Sc3PdAg2 (P4/mmm)

The starting structure is a calculated one from the Alexandria database (agm003437486).

How was it computed?
r2SCAN: meta-GGA DFT (our DFT code), gave the structure
HSE06: hybrid DFT (our DFT code), at the r2SCAN geometry
PBEsol: plane-wave DFT (our DFT code), relaxed for itself
PET-OMat-S: machine-learned potential, relaxed for itself

Computing times, on virtual CPUs of a shared AMD EPYC server
Method | k-points | One run
r2SCAN (our DFT code) | 11×11×4 | 53 s on 1 CPU
r2SCAN (VASP) | 11×11×4 | not given
PBEsol (our DFT code) | 11×11×4 | 28 s on 1 CPU
r2SCAN-L (VASP) | 11×11×4 | not given
r2SCAN (our DFT code, second run) | 11×11×4 | 30 s on 1 CPU
HSE06 (our DFT code) | 10×10×4 | 2.2 min on 6 CPUs
HISS (our DFT code) | 10×10×4 | 69 s on 6 CPUs
PET-OMat-S | n/a | under 1 s on 1 CPU
One run is the wall time to compute the 6-atom cell from scratch, at fixed geometry with those k-points, plus any analysis of its bands, orbitals and charges, which differs between methods.

HSE06 tends to make a metal's bands too wide and its moments too large, so a GGA is often nearer to measurement. The density of states is a broadened average over interpolated bands, and can be 20% or more from the value at the Fermi level itself.

Where are the atoms?
The crystal is tetragonal (P4/mmm). Its primitive cell in JSON:
{"lattice_angstrom": [[3.3647, 0.0, 0.0], [0.0, 3.3647, 0.0], [0.0, 0.0, 10.1787]], "species": ["Sc", "Sc", "Sc", "Pd", "Ag", "Ag"], "fractional": [[0.0, 0.0, 0.0], [0.0, 0.0, 0.3425], [0.0, 0.0, 0.6575], [0.5, 0.5, 0.5], [0.5, 0.5, 0.1712], [0.5, 0.5, 0.8288]]}

What does the calculation predict?
Property | r2SCAN | HSE06 | PBEsol | PET-OMat-S
Formation energy (eV/atom) | −0.501 | n/a | −0.502 | −0.489
Volume per atom (Å³) | 19.21 | n/a | 18.68 | 19.63
Bulk modulus (GPa) | n/a | n/a | 101 | 86
Density of states at E_F (states/eV per atom) | 0.72 | 0.61 | 0.83 | n/a
Shear modulus (GPa) | n/a | n/a | 33 | 27
Debye temperature from elasticity (K) | n/a | n/a | 278 | 256
Highest phonon at Γ (cm⁻¹) | n/a | n/a | 233 | 218

It has no band gap in r2SCAN. It has none in HSE06 or HISS either.

What is known of its stability?
At 0 K, PBEsol finds no imaginary vibration at the zone centre.